Relaxed structures: GeS2

In GeS2, one Ge atom in 8 was replaced by Si, Sn or Bi. All runs used one cell of 24 atoms, in which the atoms and the lattice relaxed.

GeS2 (P42/nmc), relaxed in HSE06+D3(BJ):
{"group": "P4_2/nmc", "origin": 2, "cell": {"a": 3.452, "c": 10.784}, "sites": [["Ge", "2a", 0.25, 0.75, 0.25], ["S", "4d", 0.25, 0.25, 0.12]]}

Si substituting for Ge in GeS2 (P42/nmc), 1 in 8, relaxed in r2SCAN+D3(BJ):
{"group": "I-4m2", "cell": {"a": 6.92, "c": 22.059}, "sites": [["Ge", "2b", 0, 0, 0.5], ["Ge", "4f", 0, 0.5, 0.5013], ["Ge", "8h", 0.2499, 0.2501, 0.25], ["S", "8i", 0, 0.2424, 0.0611], ["S", "8i", 0, 0.2484, 0.5644], ["S", "8i", 0, 0.2497, 0.8138], ["S", "8i", 0, 0.2503, 0.3139], ["Si", "2a", 0, 0, 0]]}

Si substituting for Ge in GeS2 (P42/nmc), 1 in 8, relaxed in rVV10:
{"group": "I-4m2", "cell": {"a": 7.045, "c": 21.81}, "sites": [["Ge", "2b", 0, 0, 0.5], ["Ge", "4f", 0, 0.5, 0.5015], ["Ge", "8h", 0.2499, 0.2501, 0.25], ["S", "8i", 0, 0.2411, 0.0628], ["S", "8i", 0, 0.2481, 0.5667], ["S", "8i", 0, 0.2496, 0.816], ["S", "8i", 0, 0.2505, 0.3161], ["Si", "2a", 0, 0, 0]]}

Si substituting for Ge in GeS2 (P42/nmc), 1 in 8, relaxed in HSE06+D3(BJ):
{"group": "I-4m2", "cell": {"a": 6.872, "c": 21.612}, "sites": [["Ge", "2b", 0, 0, 0.5], ["Ge", "4f", 0, 0.5, 0.5012], ["Ge", "8h", 0.2499, 0.2501, 0.25], ["S", "8i", 0, 0.2423, 0.0623], ["S", "8i", 0, 0.2485, 0.5656], ["S", "8i", 0, 0.2497, 0.815], ["S", "8i", 0, 0.2504, 0.3151], ["Si", "2a", 0, 0, 0]]}

Sn substituting for Ge in GeS2 (P42/nmc), 1 in 8, relaxed in r2SCAN+D3(BJ):
{"group": "I-4m2", "cell": {"a": 7.016, "c": 22.104}, "sites": [["Ge", "2b", 0, 0, 0.5], ["Ge", "4f", 0, 0.5, 0.0039], ["Ge", "8h", 0.2498, 0.2502, 0.75], ["S", "8i", 0, 0.2493, 0.313], ["S", "8i", 0, 0.2507, 0.8133], ["S", "8i", 0, 0.2544, 0.5614], ["S", "8i", 0, 0.2622, 0.0694], ["Sn", "2a", 0, 0, 0]]}

Sn substituting for Ge in GeS2 (P42/nmc), 1 in 8, relaxed in rVV10:
{"group": "I-4m2", "cell": {"a": 7.149, "c": 21.79}, "sites": [["Ge", "2b", 0, 0, 0.5], ["Ge", "4f", 0, 0.5, 0.0037], ["Ge", "8h", 0.2496, 0.2504, 0.75], ["S", "8i", 0, 0.2491, 0.3153], ["S", "8i", 0, 0.2509, 0.8157], ["S", "8i", 0, 0.254, 0.5638], ["S", "8i", 0, 0.2623, 0.0715], ["Sn", "2a", 0, 0, 0]]}

Sn substituting for Ge in GeS2 (P42/nmc), 1 in 8, relaxed in HSE06+D3(BJ):
{"group": "I-4m2", "cell": {"a": 6.966, "c": 21.639}, "sites": [["Ge", "2b", 0, 0, 0.5], ["Ge", "4f", 0, 0.5, 0.0037], ["Ge", "8h", 0.2497, 0.2503, 0.75], ["S", "8i", 0, 0.249, 0.3142], ["S", "8i", 0, 0.2509, 0.8145], ["S", "8i", 0, 0.2542, 0.5627], ["S", "8i", 0, 0.262, 0.0705], ["Sn", "2a", 0, 0, 0]]}

Bi substituting for Ge in GeS2 (P42/nmc), 1 in 8, spin-polarized, relaxed in r2SCAN+D3(BJ):
24
Lattice="-0.2186 6.9981 -0.1231 -6.9981 0.2186 -0.1231 3.5713 3.2083 11.3499" pbc="T T T"
Ge -1.944 5.298 -0.118
S -3.724 5.375 1.24
S -3.588 1.888 1.299
S -0.22 5.252 1.313
S -0.082 1.766 1.367
S -2.282 7.336 3.717
S -5.592 7.062 3.875
S -5.131 3.553 4.205
S -1.437 3.676 4.359
Ge -3.876 7.249 5.214
Ge -3.367 3.677 5.549
Bi -0.595 6.449 5.549
Ge 0.205 3.169 5.885
S -3.368 5.607 6.74
S -3.71 8.912 6.771
S -0.201 8.45 7.1
S 0.292 4.762 7.382
S -1.792 6.824 9.786
S 1.842 3.237 9.923
S -1.669 3.32 9.859
S 1.72 6.744 9.855
Ge -1.746 5.1 11.217
Ge -1.876 8.595 11.163
Ge 1.76 5.015 11.286

Bi substituting for Ge in GeS2 (P42/nmc), 1 in 8, spin-polarized, relaxed in rVV10:
24
Lattice="-0.242 7.1274 -0.15 -7.1274 0.242 -0.15 3.6725 3.2129 11.2286" pbc="T T T"
Ge -1.989 5.404 -0.137
S -3.812 5.493 1.242
S -3.662 1.938 1.306
S -0.24 5.354 1.332
S -0.085 1.807 1.39
S -2.316 7.491 3.575
S -5.695 7.168 3.722
S -5.22 3.588 4.085
S -1.45 3.719 4.263
Ge -3.944 7.367 5.078
Ge -3.423 3.726 5.462
Bi -0.618 6.53 5.462
Ge 0.218 3.205 5.846
S -3.43 5.699 6.661
S -3.802 9.056 6.688
S -0.222 8.581 7.051
S 0.343 4.833 7.348
S -1.794 6.909 9.591
S -1.655 3.337 9.682
S 1.786 6.822 9.684
S 1.917 3.244 9.768
Ge -1.891 8.713 11.001
Ge -1.745 5.159 11.06
Ge 1.83 5.064 11.151

Bi substituting for Ge in GeS2 (P42/nmc), 1 in 8, spin-polarized, relaxed in HSE06+D3(BJ):
24
Lattice="-0.2237 6.9492 -0.1012 -6.9492 0.2237 -0.1012 3.5137 3.2118 11.062" pbc="T T T"
Ge -1.934 5.268 -0.097
S -3.554 1.88 1.311
S -0.219 5.212 1.325
S -3.698 5.335 1.263
S -0.074 1.754 1.372
S -2.283 7.282 3.643
S -5.553 7.025 3.79
S -5.121 3.542 4.075
S -1.476 3.666 4.212
Ge -3.863 7.2 5.152
Ge -3.371 3.659 5.427
Bi -0.584 6.446 5.427
Ge 0.17 3.168 5.703
S -3.365 5.555 6.643
S -3.712 8.859 6.678
S -0.23 8.427 6.963
S 0.251 4.748 7.211
S -1.819 6.812 9.529
S -1.696 3.333 9.592
S 1.799 3.253 9.645
S 1.673 6.734 9.584
Ge -1.9 8.566 10.908
Ge 1.721 5.015 11.009
Ge -1.763 5.096 10.952
